Relaxed structures: RuAl6

In RuAl6, one Al atom in 24 (site 3 of 3) was replaced by In, Hg or Pb. All runs used one cell of 28 atoms, in which the atoms and the lattice relaxed.

RuAl6 (Cmcm), relaxed in r2SCAN+rVV10:
{"group": "Cmcm", "cell": {"a": 7.449, "b": 6.501, "c": 8.938}, "sites": [["Al", "8e", 0.1804, 0, 0], ["Al", "8f", 0, 0.358, 0.099], ["Al", "8g", 0.1803, 0.2991, 0.75], ["Ru", "4c", 0, 0.0354, 0.25]]}

In substituting for Al (site 3 of 3) in RuAl6 (Cmcm), 1 in 24, relaxed in r2SCAN:
28
Lattice="-0.032 6.5734 0 -7.505 0.0365 0 3.7685 -3.305 8.9589" pbc="T T T"
Al -5.116 3.279 0
Al -0.035 2.334 0.861
Al -3.84 5.651 0.851
Ru 0.032 0.209 2.24
In -2.477 1.302 2.24
Al -5.221 1.447 2.24
Ru -3.818 3.617 2.24
Al -6.202 4.625 2.24
Al -1.379 4.618 2.24
Al -3.808 -0.923 3.629
Al -0.035 2.334 3.618
Al -1.329 -0.106 4.498
Al 1.358 0.029 4.496
Al -5.116 3.279 4.479
Al -2.408 3.415 4.504
Al -3.718 0.942 5.383
Al 0.032 4.218 5.37
Al 2.426 -1.341 6.748
Ru 0.027 -0.241 6.732
Al 1.363 1.948 6.687
Al -1.342 1.964 6.69
Ru -3.742 3.064 6.707
Al -2.373 -1.32 6.752
Al 0.05 -2.363 8.055
Al -3.705 0.95 8.069
Al -2.379 -3.239 8.943
Al 1.36 0.11 8.935
Al 2.407 3.162 8.94

In substituting for Al (site 3 of 3) in RuAl6 (Cmcm), 1 in 24, relaxed in PBEsol:
28
Lattice="-0.0324 6.5875 0 -7.4928 0.037 0 3.7626 -3.3123 8.9676" pbc="T T T"
Al -5.109 3.286 0
Al -0.041 2.339 0.864
Al -3.832 5.661 0.851
Ru 0.03 0.212 2.242
In -2.478 1.303 2.242
Al -5.21 1.452 2.242
Ru -3.812 3.624 2.242
Al -6.193 4.642 2.242
Al -1.379 4.631 2.242
Al -3.799 -0.926 3.633
Al -0.041 2.339 3.619
Al -1.326 -0.104 4.501
Al 1.354 0.029 4.499
Al -5.109 3.286 4.483
Al -2.406 3.417 4.505
Al -3.71 0.951 5.379
Al 0.031 4.226 5.378
Ru 0.027 -0.243 6.739
Al 1.362 1.949 6.695
Al -1.336 1.967 6.697
Ru -3.735 3.07 6.713
Al -2.369 -1.327 6.756
Al 2.426 -1.345 6.754
Al 0.052 -2.361 8.073
Al -3.699 0.951 8.073
Al 1.357 0.105 8.946
Al -2.376 -3.246 8.952
Al 2.405 3.171 8.95

In substituting for Al (site 3 of 3) in RuAl6 (Cmcm), 1 in 24, relaxed in r2SCAN+rVV10:
28
Lattice="-0.0317 6.562 0 -7.4976 0.0361 0 3.7646 -3.299 8.9431" pbc="T T T"
Al -5.112 3.272 0
Al -3.835 5.639 0.848
Al -0.035 2.329 0.86
Ru 0.032 0.207 2.236
In -2.473 1.298 2.236
Al -5.212 1.439 2.236
Ru -3.813 3.608 2.236
Al -6.195 4.615 2.236
Al -1.377 4.608 2.236
Al -3.803 -0.923 3.624
Al -0.035 2.329 3.612
Al -1.329 -0.1 4.49
Al 1.357 0.03 4.488
Al -5.112 3.272 4.471
Al -2.406 3.403 4.495
Al -3.715 0.943 5.371
Al 0.03 4.212 5.359
Al -2.372 -1.316 6.737
Al 2.424 -1.336 6.736
Ru 0.026 -0.238 6.719
Al 1.361 1.947 6.678
Al -1.341 1.963 6.679
Ru -3.739 3.061 6.696
Al 0.05 -2.356 8.043
Al -3.703 0.949 8.056
Al -2.376 -3.233 8.927
Al 1.359 0.104 8.92
Al 2.404 3.163 8.925

Hg substituting for Al (site 3 of 3) in RuAl6 (Cmcm), 1 in 24, relaxed in r2SCAN:
28
Lattice="-0.0552 6.5726 0 -7.5271 0.0626 0 3.7912 -3.3176 8.9199" pbc="T T T"
Al -2.444 3.396 0
Al -1.381 6.515 0
Al -3.853 5.684 0.848
Al -0.061 2.323 0.884
Ru 0.076 0.189 2.23
Hg -2.522 1.275 2.23
Al -5.203 1.48 2.23
Ru -3.857 3.669 2.23
Al -1.397 4.632 2.23
Al -6.224 4.65 2.23
Al -3.797 -0.889 3.611
Al -0.061 2.323 3.576
Al -1.326 -0.058 4.46
Al 1.366 0.043 4.48
Al -5.147 3.289 4.467
Al -2.444 3.396 4.46
Al 0.005 4.227 5.305
Al -3.744 0.931 5.401
Al -1.359 1.949 6.639
Al 2.432 -1.369 6.741
Al -2.37 -1.314 6.686
Ru 0.034 -0.248 6.703
Al 1.366 1.941 6.693
Ru -3.758 3.069 6.677
Al 0.047 -2.387 7.978
Al -3.731 0.972 8.075
Al -2.37 -3.212 8.9
Al -1.356 -0.029 8.913

Hg substituting for Al (site 3 of 3) in RuAl6 (Cmcm), 1 in 24, relaxed in PBEsol:
28
Lattice="-0.0559 6.5832 0 -7.5174 0.0635 0 3.7866 -3.3233 8.9227" pbc="T T T"
Al -2.444 3.388 0.005
Al -1.378 6.533 0.001
Al -3.842 5.693 0.849
Al -0.064 2.33 0.887
Ru 0.074 0.195 2.231
Hg -2.518 1.283 2.231
Al -5.187 1.48 2.231
Ru -3.852 3.674 2.231
Al -1.398 4.646 2.231
Al -6.216 4.667 2.231
Al -3.786 -0.891 3.613
Al -0.064 2.33 3.574
Al -1.323 -0.05 4.46
Al 1.363 0.038 4.48
Al -5.143 3.299 4.469
Al -2.444 3.388 4.456
Al 0.001 4.229 5.313
Al -3.739 0.941 5.389
Al -1.354 1.95 6.646
Al 2.432 -1.374 6.738
Al -2.368 -1.321 6.686
Ru 0.032 -0.252 6.705
Al 1.362 1.939 6.698
Ru -3.754 3.071 6.68
Al 0.048 -2.382 7.995
Al -3.729 0.969 8.071
Al -2.367 -3.222 8.904
Al -1.356 -0.024 8.915

Hg substituting for Al (site 3 of 3) in RuAl6 (Cmcm), 1 in 24, relaxed in r2SCAN+rVV10:
28
Lattice="-0.0541 6.5605 0 -7.5199 0.0612 0 3.787 -3.3109 8.9023" pbc="T T T"
Al -2.441 3.382 0.002
Al -1.38 6.509 0.001
Al -3.847 5.67 0.844
Al -0.059 2.319 0.881
Ru 0.075 0.187 2.226
Hg -2.517 1.271 2.226
Al -5.193 1.47 2.226
Ru -3.851 3.658 2.226
Al -6.216 4.64 2.226
Al -1.395 4.622 2.226
Al -3.793 -0.89 3.607
Al -0.059 2.319 3.57
Al -2.441 3.382 4.45
Al -1.326 -0.052 4.45
Al 1.366 0.043 4.471
Al -5.142 3.282 4.458
Al 0.004 4.221 5.292
Al -3.741 0.931 5.388
Al -1.358 1.947 6.628
Al 2.429 -1.364 6.725
Al -2.369 -1.31 6.671
Ru 0.032 -0.246 6.689
Al 1.364 1.939 6.683
Ru -3.755 3.065 6.665
Al 0.046 -2.379 7.966
Al -3.729 0.971 8.061
Al -2.367 -3.207 8.882
Al -1.355 -0.029 8.895

Pb substituting for Al (site 3 of 3) in RuAl6 (Cmcm), 1 in 24, relaxed in r2SCAN:
28
Lattice="-0.0392 6.62 0 -7.5078 0.045 0 3.7735 -3.3325 8.9818" pbc="T T T"
Al -0.078 2.36 0.837
Al -3.861 5.627 0.761
Ru 0.011 0.219 2.245
Pb -2.596 1.227 2.245
Al -5.367 1.6 2.245
Ru -3.816 3.663 2.245
Al -1.37 4.636 2.245
Al -6.193 4.689 2.245
Al -3.821 -0.993 3.73
Al -0.078 2.36 3.654
Al -1.309 -0.139 4.527
Al 1.371 0.069 4.503
Al -5.123 3.263 4.496
Al -2.392 3.46 4.534
Al -3.696 0.96 5.397
Al 0.064 4.26 5.389
Al -2.36 -1.325 6.749
Ru 0.049 -0.241 6.75
Al -1.322 1.993 6.718
Al 1.374 1.962 6.724
Ru -3.724 3.092 6.723
Al 2.452 -1.34 6.755
Al 0.078 -2.373 8.076
Al -3.67 0.972 8.084
Al 1.381 0.128 8.939
Al 2.425 3.148 8.945
Al -2.363 -3.218 8.969
Al -1.349 -0.069 8.976

Pb substituting for Al (site 3 of 3) in RuAl6 (Cmcm), 1 in 24, relaxed in PBEsol:
28
Lattice="-0.0382 6.6318 0 -7.498 0.044 0 3.7681 -3.3379 8.9931" pbc="T T T"
Al -0.083 2.361 0.84
Al -3.857 5.645 0.775
Ru 0.011 0.217 2.248
Pb -2.586 1.239 2.248
Al -5.351 1.59 2.248
Ru -3.817 3.67 2.248
Al -1.373 4.648 2.248
Al -6.188 4.703 2.248
Al -3.819 -0.987 3.721
Al -0.083 2.361 3.656
Al -1.307 -0.147 4.533
Al 1.367 0.067 4.511
Al -5.116 3.271 4.499
Al -2.392 3.469 4.538
Al -3.687 0.97 5.388
Al 0.065 4.264 5.403
Al -1.315 1.994 6.723
Al 1.376 1.96 6.726
Ru -3.718 3.095 6.728
Al -2.354 -1.334 6.764
Al 2.453 -1.344 6.767
Ru 0.05 -0.242 6.762
Al 0.082 -2.368 8.102
Al -3.665 0.97 8.086
Al -2.363 -3.227 8.979
Al -1.347 -0.067 8.991
Al 1.376 0.131 8.952
Al 2.423 3.147 8.957

Pb substituting for Al (site 3 of 3) in RuAl6 (Cmcm), 1 in 24, relaxed in r2SCAN+rVV10:
28
Lattice="-0.0372 6.6084 0 -7.4977 0.0427 0 3.7675 -3.3256 8.9673" pbc="T T T"
Al -0.075 2.353 0.837
Al -3.854 5.617 0.763
Ru 0.011 0.213 2.242
Pb -2.587 1.225 2.242
Al -5.352 1.583 2.242
Ru -3.809 3.651 2.242
Al -1.367 4.624 2.242
Al -6.184 4.674 2.242
Al -0.075 2.353 3.647
Al -3.817 -0.991 3.721
Al -1.309 -0.138 4.519
Al 1.369 0.068 4.497
Al -5.115 3.257 4.488
Al -2.388 3.453 4.526
Al -3.691 0.96 5.386
Al 0.063 4.253 5.381
Al -2.358 -1.32 6.738
Al 2.447 -1.334 6.744
Ru 0.047 -0.236 6.739
Al -1.32 1.992 6.707
Al 1.372 1.963 6.713
Ru -3.72 3.09 6.712
Al 0.077 -2.365 8.065
Al -3.667 0.971 8.07
Al 1.379 0.128 8.925
Al 2.421 3.144 8.932
Al -2.361 -3.215 8.954
Al -1.348 -0.069 8.963
